Relaxed structures: Au2Ag7Sn3

Shear strain was applied to Au2Ag7Sn3 between [010] and [100]. The strain is the decrease of the right angle between them, in hundredths of a radian. Indices refer to the conventional cell of the ordered crystal (Amm2). On the hexagonal axes of the simpler crystal in which Ag and Au aren't told apart, [010] is of the type <11-20> and [100] is of the type <0001>. Only the atoms relaxed in the strained cells.

Au2Ag7Sn3 (Amm2), +1.2% shear strain between [010] and [100], relaxed in r2SCAN (VASP):
{"group": "C2", "cell": {"a": 3.057, "b": 16.035, "c": 9.56, "beta": 90.69}, "sites": [["Ag", "2b", 0, 0.3332, 0.5], ["Ag", "2b", 0, 0.6673, 0.5], ["Ag", "2b", 0, 0.9984, 0.5], ["Ag", "4c", 0.0095, 0.8898, 0.736], ["Ag", "4c", 0.0099, 0.5555, 0.7346], ["Au", "4c", 0.0094, 0.2231, 0.7382], ["Sn", "2a", 0, 0.3315, 0], ["Sn", "2a", 0, 0.6666, 0], ["Sn", "2a", 0, 0.9995, 0]]}

Au2Ag7Sn3 (Amm2), +1.2% shear strain between [010] and [100], relaxed in PBEsol (VASP):
{"group": "C2", "cell": {"a": 3.022, "b": 15.841, "c": 9.424, "beta": 90.69}, "sites": [["Ag", "2b", 0, 0.3334, 0.5], ["Ag", "2b", 0, 0.6669, 0.5], ["Ag", "2b", 0, 0.9987, 0.5], ["Ag", "4c", 0.0085, 0.8896, 0.7371], ["Ag", "4c", 0.0088, 0.5555, 0.7361], ["Au", "4c", 0.0084, 0.2231, 0.7387], ["Sn", "2a", 0, 0.332, 0], ["Sn", "2a", 0, 0.6664, 0], ["Sn", "2a", 0, 0.9995, 0]]}

Au2Ag7Sn3 (Amm2), +2.4% shear strain between [010] and [100], relaxed in r2SCAN (VASP):
{"group": "C2", "cell": {"a": 3.057, "b": 16.035, "c": 9.56, "beta": 91.38}, "sites": [["Ag", "2b", 0, 0.3334, 0.5], ["Ag", "2b", 0, 0.6675, 0.5], ["Ag", "2b", 0, 0.9986, 0.5], ["Ag", "4c", 0.0193, 0.8899, 0.7359], ["Ag", "4c", 0.02, 0.5557, 0.7346], ["Au", "4c", 0.0199, 0.2233, 0.7382], ["Sn", "2a", 0, 0.3311, 0], ["Sn", "2a", 0, 0.666, 0], ["Sn", "2a", 0, 0.999, 0]]}

Au2Ag7Sn3 (Amm2), +2.4% shear strain between [010] and [100], relaxed in PBEsol (VASP):
{"group": "C2", "cell": {"a": 3.022, "b": 15.841, "c": 9.425, "beta": 91.38}, "sites": [["Ag", "2b", 0, 0.3336, 0.5], ["Ag", "2b", 0, 0.6672, 0.5], ["Ag", "2b", 0, 0.9989, 0.5], ["Ag", "4c", 0.0172, 0.8897, 0.737], ["Ag", "4c", 0.0177, 0.5557, 0.736], ["Au", "4c", 0.0173, 0.2232, 0.7387], ["Sn", "2a", 0, 0.3315, 0], ["Sn", "2a", 0, 0.6659, 0], ["Sn", "2a", 0, 0.999, 0]]}

Au2Ag7Sn3 (Amm2), +3.6% shear strain between [010] and [100], relaxed in r2SCAN (VASP):
{"group": "C2", "cell": {"a": 3.057, "b": 16.035, "c": 9.561, "beta": 92.06}, "sites": [["Ag", "2b", 0, 0.3336, 0.5], ["Ag", "2b", 0, 0.6678, 0.5], ["Ag", "2b", 0, 0.9988, 0.5], ["Ag", "4c", 0.0291, 0.8902, 0.7358], ["Ag", "4c", 0.0305, 0.556, 0.7345], ["Au", "4c", 0.0307, 0.2235, 0.7382], ["Sn", "2a", 0, 0.3303, 0], ["Sn", "2a", 0, 0.6652, 0], ["Sn", "2a", 0, 0.9982, 0]]}

Au2Ag7Sn3 (Amm2), +3.6% shear strain between [010] and [100], relaxed in PBEsol (VASP):
{"group": "C2", "cell": {"a": 3.022, "b": 15.841, "c": 9.425, "beta": 92.06}, "sites": [["Ag", "2b", 0, 0.3338, 0.5], ["Ag", "2b", 0, 0.6675, 0.5], ["Ag", "2b", 0, 0.9991, 0.5], ["Ag", "4c", 0.026, 0.89, 0.7369], ["Ag", "4c", 0.0269, 0.5559, 0.7359], ["Au", "4c", 0.0266, 0.2234, 0.7387], ["Sn", "2a", 0, 0.3309, 0], ["Sn", "2a", 0, 0.6651, 0], ["Sn", "2a", 0, 0.9983, 0]]}
